Relaxed structures: Pt3Cd3Ga2

In Pt3Cd3Ga2, every Cd atom was replaced by Zn, In or Hg. Each began in the structure of Pt3Cd3Ga2, and the atoms and the lattice relaxed within its symmetry.

Pt3Zn3Ga2 (Pmm2), unstable to distortion according to a learned potential, relaxed in PBEsol (VASP):
{"group": "Pmm2", "cell": {"a": 4.13, "b": 5.609, "c": 5.007}, "sites": [["Ga", "1a", 0, 0, 0.3351], ["Ga", "1d", 0.5, 0.5, 0.6646], ["Pt", "1c", 0.5, 0, 0.6633], ["Pt", "2h", 0.5, 0.2502, 0.1653], ["Zn", "1b", 0, 0.5, 0.3306], ["Zn", "2g", 0, 0.2497, 0.8378]]}

Pt3Zn3Ga2 (Pmm2), held on the lattice of Pt3Cd3Ga2, relaxed in PBEsol (VASP):
{"group": "Pmm2", "cell": {"a": 4.312, "b": 5.795, "c": 5.393}, "sites": [["Ga", "1a", 0, 0, 0.3599], ["Ga", "1d", 0.5, 0.5, 0.6112], ["Pt", "1c", 0.5, 0, 0.6898], ["Pt", "2h", 0.5, 0.2403, 0.1941], ["Zn", "1b", 0, 0.5, 0.2557], ["Zn", "2g", 0, 0.242, 0.8475]]}
